Hf6AlSiC4 (P-6m2)

Hf6AlSiC4 was built from Ti6AlSiC4 (P-6m2; itself made from Ti3C2Si by substitution) by replacing Ti by Hf.

Structure relaxed by PBE in the program VASP. Relaxed separately: the machine-learned potential MACE-MPA-0.

Computing times, on virtual CPUs of a shared server
Method | k-points | One run
PBE (VASP) | 12×12×2 | 3.7 min on 2 CPUs
MACE-MPA-0 | n/a | under 1 s on 1 CPU
One run is the wall time to compute the 12-atom cell from scratch, at fixed geometry with those k-points, plus any analysis of its bands, orbitals and charges, which differs between methods.

The density of states is a broadened average over interpolated bands, and can be 20% or more from the value at the Fermi level itself. The formation energy's elemental references include diamond-cubic C.

Property | PBE | MACE-MPA-0
Formation energy (eV/atom) | −0.882 | −0.869
Volume per atom (Å³) | 14.99 | 14.93
Bulk modulus (GPa) | n/a | 187
Density of states within 0.4 eV of E_F (states/eV per atom) | 0.26 | n/a

It has no band gap in PBE, and the states at the Fermi level are mainly Hf d.

At 0 K, MACE-MPA-0 finds it unstable, with imaginary vibration in a supercell of 48 atoms (down to 26i cm⁻¹).

The crystal is hexagonal (P-6m2). Its primitive cell in extended XYZ format, in Å:
12
Lattice="1.6473 2.8532 0 1.6473 -2.8532 0 0 0 -19.1323" pbc="T T T"
C 1.647 -0.951 -3.286
C 1.647 0.951 -13.085
C 1.647 -0.951 -15.846
C 1.647 0.951 -6.047
Al 0 0 -9.566
Si 0 0 0
Hf 1.647 0.951 -2.092
Hf 1.647 -0.951 -11.905
Hf 1.647 -0.951 -7.227
Hf 1.647 0.951 -17.04
Hf 0 0 -4.659
Hf 0 0 -14.473